Relaxed structures: Ge2STe3

Biaxial strain was applied to Ge2STe3 in the (001) plane. Positive strain is tensile. Indices refer to the conventional cell of the ordered crystal (Cm). The atoms and the rest of the lattice relaxed, so that the only stress is the imposed one.

Ge2STe3 (Cm), relaxed in LDA (CP2K):
{"group": "Cm", "cell": {"a": 11.223, "b": 6.266, "c": 6.304, "beta": 124.01}, "sites": [["Ge", "4b", 0.4999, 0.2558, 0.9962], ["S", "2a", 0.3788, 0.5, 0.6864], ["Te", "2a", 0.1374, 0.5, 0.8805], ["Te", "2a", 0.1444, 0, 0.393], ["Te", "2a", 0.3527, 0, 0.0917]]}

Ge2STe3 (Cm), -0.8% biaxial strain in the (001) plane, relaxed in r2SCAN+D3(BJ) (our DFT code):
{"group": "Cm", "cell": {"a": 11.48, "b": 6.341, "c": 6.652, "beta": 124.7}, "sites": [["Ge", "4b", 0.4996, 0.2564, 0.0012], ["S", "2a", 0.1165, 0, 0.2988], ["Te", "2a", 0.1456, 0.5, 0.9222], ["Te", "2a", 0.3591, 0.5, 0.6249], ["Te", "2a", 0.3664, 0, 0.1078]]}

Ge2STe3 (Cm), -0.8% biaxial strain in the (001) plane, relaxed in rVV10 (our DFT code):
{"group": "Cm", "cell": {"a": 11.511, "b": 6.384, "c": 6.279, "beta": 122.41}, "sites": [["Ge", "4b", 0.4998, 0.2553, 0.0037], ["S", "2a", 0.1193, 0, 0.3184], ["Te", "2a", 0.15, 0.5, 0.9067], ["Te", "2a", 0.3586, 0.5, 0.6009], ["Te", "2a", 0.3594, 0, 0.1227]]}

Ge2STe3 (Cm), -0.8% biaxial strain in the (001) plane, relaxed in HSE06+D3(BJ) (VASP):
{"group": "Cm", "cell": {"a": 11.082, "b": 6.24, "c": 6.353, "beta": 124.72}, "sites": [["Ge", "4b", 0.4998, 0.2563, 0.9959], ["S", "2a", 0.3788, 0.5, 0.6825], ["Te", "2a", 0.1399, 0.5, 0.8899], ["Te", "2a", 0.1422, 0, 0.3907], ["Te", "2a", 0.3526, 0, 0.089]]}

Ge2STe3 (Cm), +1.6% biaxial strain in the (001) plane, other dimensions held, relaxed in r2SCAN+D3(BJ) (our DFT code):
{"group": "Cm", "cell": {"a": 11.681, "b": 6.494, "c": 6.686, "beta": 124.53}, "sites": [["Ge", "4b", 0.4998, 0.257, 0.9984], ["S", "2a", 0.1152, 0, 0.9361], ["Te", "2a", 0.1401, 0.5, 0.3579], ["Te", "2a", 0.3599, 0.5, 0.0902], ["Te", "2a", 0.3722, 0, 0.6367]]}

Ge2STe3 (Cm), +1.6% biaxial strain in the (001) plane, other dimensions held, relaxed in rVV10 (our DFT code):
{"group": "Cm", "cell": {"a": 11.698, "b": 6.538, "c": 6.281, "beta": 121.98}, "sites": [["Ge", "4b", 0.5, 0.2561, 0.9965], ["S", "2a", 0.1176, 0, 0.9212], ["Te", "2a", 0.1453, 0.5, 0.3819], ["Te", "2a", 0.3594, 0.5, 0.114], ["Te", "2a", 0.3647, 0, 0.6076]]}

Ge2STe3 (Cm), +1.6% biaxial strain in the (001) plane, other dimensions held, relaxed in HSE06+D3(BJ) (VASP):
{"group": "Cm", "cell": {"a": 11.209, "b": 6.391, "c": 6.372, "beta": 123.89}, "sites": [["Ge", "4b", 0.0005, 0.2432, 0.997], ["S", "2a", 0.1192, 0, 0.9259], ["Te", "2a", 0.142, 0.5, 0.3728], ["Te", "2a", 0.359, 0.5, 0.1037], ["Te", "2a", 0.3657, 0, 0.6215]]}
